Relaxed structures: ScInWO6

In ScInWO6, every In atom was replaced by Al or Ga. Each began in the structure of ScInWO6, and the atoms and the lattice relaxed within its symmetry.

ScInWO6 (P-31c), relaxed in PBEsol (our DFT code):
{"group": "P-31c", "cell": {"a": 5.214, "c": 9.074}, "sites": [["In", "2b", 0, 0, 0], ["O", "12i", 0.0242, 0.3613, 0.6336], ["Sc", "2c", "1/3", "2/3", 0.25], ["W", "2d", "1/3", "2/3", 0.75]]}

ScInWO6 (P-31c), relaxed in r2SCAN (our DFT code):
{"group": "P-31c", "cell": {"a": 5.224, "c": 9.085}, "sites": [["In", "2b", 0, 0, 0], ["O", "12i", 0.0254, 0.3614, 0.6338], ["Sc", "2c", "1/3", "2/3", 0.25], ["W", "2d", "1/3", "2/3", 0.75]]}

ScInWO6 (P-31c), relaxed in vdW-DF3-opt1 (Quantum ESPRESSO):
{"group": "P-31c", "cell": {"a": 5.228, "c": 9.051}, "sites": [["In", "2b", 0, 0, 0], ["O", "12i", 0.023, 0.3606, 0.6328], ["Sc", "2c", "1/3", "2/3", 0.25], ["W", "2d", "1/3", "2/3", 0.75]]}

ScInWO6 (P-31c), relaxed in r2SCAN+D3(BJ)-ATM (our DFT code):
{"group": "P-31c", "cell": {"a": 5.217, "c": 9.054}, "sites": [["In", "2b", 0, 0, 0], ["O", "12i", 0.0252, 0.3614, 0.6335], ["Sc", "2c", "1/3", "2/3", 0.25], ["W", "2d", "1/3", "2/3", 0.75]]}

ScAlWO6 (P-31c), relaxed in HSE06 (our DFT code):
{"group": "P-31c", "cell": {"a": 5.042, "c": 8.492}, "sites": [["Al", "2b", 0, 0, 0], ["O", "12i", 0.0292, 0.3403, 0.6259], ["Sc", "2c", "1/3", "2/3", 0.25], ["W", "2d", "1/3", "2/3", 0.75]]}

ScAlWO6 (P-31c), relaxed in PBEsol (our DFT code):
{"group": "P-31c", "cell": {"a": 5.039, "c": 8.499}, "sites": [["Al", "2b", 0, 0, 0], ["O", "12i", 0.027, 0.3391, 0.6252], ["Sc", "2c", "1/3", "2/3", 0.25], ["W", "2d", "1/3", "2/3", 0.75]]}

ScAlWO6 (P-31c), relaxed in r2SCAN (our DFT code):
{"group": "P-31c", "cell": {"a": 5.046, "c": 8.502}, "sites": [["Al", "2b", 0, 0, 0], ["O", "12i", 0.0282, 0.3391, 0.6253], ["Sc", "2c", "1/3", "2/3", 0.25], ["W", "2d", "1/3", "2/3", 0.75]]}

ScAlWO6 (P-31c), relaxed in vdW-DF3-opt1 (Quantum ESPRESSO):
{"group": "P-31c", "cell": {"a": 5.052, "c": 8.506}, "sites": [["Al", "2b", 0, 0, 0], ["O", "12i", 0.0257, 0.3383, 0.6248], ["Sc", "2c", "1/3", "2/3", 0.25], ["W", "2d", "1/3", "2/3", 0.75]]}

ScAlWO6 (P-31c), relaxed in r2SCAN+D3(BJ)-ATM (our DFT code):
{"group": "P-31c", "cell": {"a": 5.039, "c": 8.48}, "sites": [["Al", "2b", 0, 0, 0], ["O", "12i", 0.028, 0.3389, 0.6251], ["Sc", "2c", "1/3", "2/3", 0.25], ["W", "2d", "1/3", "2/3", 0.75]]}

ScGaWO6 (P-31c), relaxed in HSE06 (our DFT code):
{"group": "P-31c", "cell": {"a": 5.099, "c": 8.621}, "sites": [["Ga", "2b", 0, 0, 0], ["O", "12i", 0.0279, 0.3473, 0.6282], ["Sc", "2c", "1/3", "2/3", 0.25], ["W", "2d", "1/3", "2/3", 0.75]]}

ScGaWO6 (P-31c), relaxed in PBEsol (our DFT code):
{"group": "P-31c", "cell": {"a": 5.097, "c": 8.614}, "sites": [["Ga", "2b", 0, 0, 0], ["O", "12i", 0.0257, 0.3463, 0.6273], ["Sc", "2c", "1/3", "2/3", 0.25], ["W", "2d", "1/3", "2/3", 0.75]]}

ScGaWO6 (P-31c), relaxed in r2SCAN (our DFT code):
{"group": "P-31c", "cell": {"a": 5.104, "c": 8.616}, "sites": [["Ga", "2b", 0, 0, 0], ["O", "12i", 0.0269, 0.3461, 0.6274], ["Sc", "2c", "1/3", "2/3", 0.25], ["W", "2d", "1/3", "2/3", 0.75]]}

ScGaWO6 (P-31c), relaxed in vdW-DF3-opt1 (Quantum ESPRESSO):
{"group": "P-31c", "cell": {"a": 5.114, "c": 8.617}, "sites": [["Ga", "2b", 0, 0, 0], ["O", "12i", 0.0243, 0.3459, 0.6269], ["Sc", "2c", "1/3", "2/3", 0.25], ["W", "2d", "1/3", "2/3", 0.75]]}

ScGaWO6 (P-31c), relaxed in r2SCAN+D3(BJ)-ATM (our DFT code):
{"group": "P-31c", "cell": {"a": 5.097, "c": 8.593}, "sites": [["Ga", "2b", 0, 0, 0], ["O", "12i", 0.0267, 0.3459, 0.6272], ["Sc", "2c", "1/3", "2/3", 0.25], ["W", "2d", "1/3", "2/3", 0.75]]}

ScGaWO6 (P-31c), held on the lattice of ScInWO6, relaxed in HSE06 (our DFT code):
{"group": "P-31c", "cell": {"a": 5.214, "c": 9.1}, "sites": [["Ga", "2b", 0, 0, 0], ["O", "12i", 0.0311, 0.3512, 0.6327], ["Sc", "2c", "1/3", "2/3", 0.25], ["W", "2d", "1/3", "2/3", 0.75]]}

ScGaWO6 (P-31c), held on the lattice of ScInWO6, relaxed in PBEsol (our DFT code):
{"group": "P-31c", "cell": {"a": 5.214, "c": 9.074}, "sites": [["Ga", "2b", 0, 0, 0], ["O", "12i", 0.0288, 0.35, 0.6318], ["Sc", "2c", "1/3", "2/3", 0.25], ["W", "2d", "1/3", "2/3", 0.75]]}

ScGaWO6 (P-31c), held on the lattice of ScInWO6, relaxed in r2SCAN (our DFT code):
{"group": "P-31c", "cell": {"a": 5.224, "c": 9.085}, "sites": [["Ga", "2b", 0, 0, 0], ["O", "12i", 0.0302, 0.3499, 0.6318], ["Sc", "2c", "1/3", "2/3", 0.25], ["W", "2d", "1/3", "2/3", 0.75]]}

ScGaWO6 (P-31c), held on the lattice of ScInWO6, relaxed in vdW-DF3-opt1 (Quantum ESPRESSO):
{"group": "P-31c", "cell": {"a": 5.228, "c": 9.051}, "sites": [["Ga", "2b", 0, 0, 0], ["O", "12i", 0.0274, 0.3495, 0.6311], ["Sc", "2c", "1/3", "2/3", 0.25], ["W", "2d", "1/3", "2/3", 0.75]]}

ScGaWO6 (P-31c), held on the lattice of ScInWO6, relaxed in r2SCAN+D3(BJ)-ATM (our DFT code):
{"group": "P-31c", "cell": {"a": 5.217, "c": 9.054}, "sites": [["Ga", "2b", 0, 0, 0], ["O", "12i", 0.03, 0.3497, 0.6315], ["Sc", "2c", "1/3", "2/3", 0.25], ["W", "2d", "1/3", "2/3", 0.75]]}
